Crystal record: MnFe3Pt2Co2 (Pmmm)

This crystal was built from MnFe3Pt2Ni2 (Pmmm; itself made from Fe3Pt by substitution) by replacing Ni by Co.

PBEsol: plane-wave DFT (Quantum ESPRESSO), gave the structure
PET-OMat-S: machine-learned potential, relaxed for itself
r2SCAN+rVV10: meta-GGA DFT (our DFT code), relaxed for itself

Computing times, on virtual CPUs of a shared Intel Xeon (Granite Rapids) server
Method | k-points | Work | Runs | Total CPU time
r2SCAN+rVV10 (our DFT code) | 10×10×5 | 3 cells of 8 atoms, relaxed | 15 | 3.1 h
PET-OMat-S | n/a | 3 cells of 8 atoms, relaxed, with phonons and elastic constants | 118 | 0.7 min
This crystal was computed as one of a series. A total includes any relaxation, mostly from another method's geometry, and further runs for band edges, spin states, other properties or references, whose cells and meshes can differ.

The density of states is a broadened average over interpolated bands, and can be 20% or more from the value at the Fermi level itself. The formation energy's elemental references include antiferromagnetic fcc Mn. The spins were started parallel, and another order may lie lower.

data_MnFe3Pt2Co2
_symmetry_space_group_name_H-M 'Pmmm'
_symmetry_Int_Tables_number 47
_cell_length_a 3.615
_cell_length_b 3.697
_cell_length_c 7.394
_cell_angle_alpha 90
_cell_angle_beta 90
_cell_angle_gamma 90
loop_
_atom_site_label
_atom_site_fract_x
_atom_site_fract_y
_atom_site_fract_z
Mn1 0.5 0 0.5
Fe1 0.5 0.5 0.2297
Fe2 0 0.5 0.5
Co1 0.5 0 0
Co2 0 0.5 0
Pt1 0 0 0.2452

Formation energy (eV/atom): PET-OMat-S gives −0.094
Spin moment per atom (μB): PBEsol gives 1.91, r2SCAN+rVV10 gives 2.18
Volume per atom (Å³): PBEsol gives 12.35, PET-OMat-S gives 12.90, r2SCAN+rVV10 gives 12.93
Bulk modulus (GPa): PET-OMat-S gives 118
Density of states at E_F (states/eV per atom): PBEsol gives 0.95, r2SCAN+rVV10 gives 0.59

It has no band gap in PBEsol, and the states at the Fermi level are mainly Fe d and Co d.

At 0 K, PET-OMat-S finds no imaginary vibration in a supercell of 32 atoms.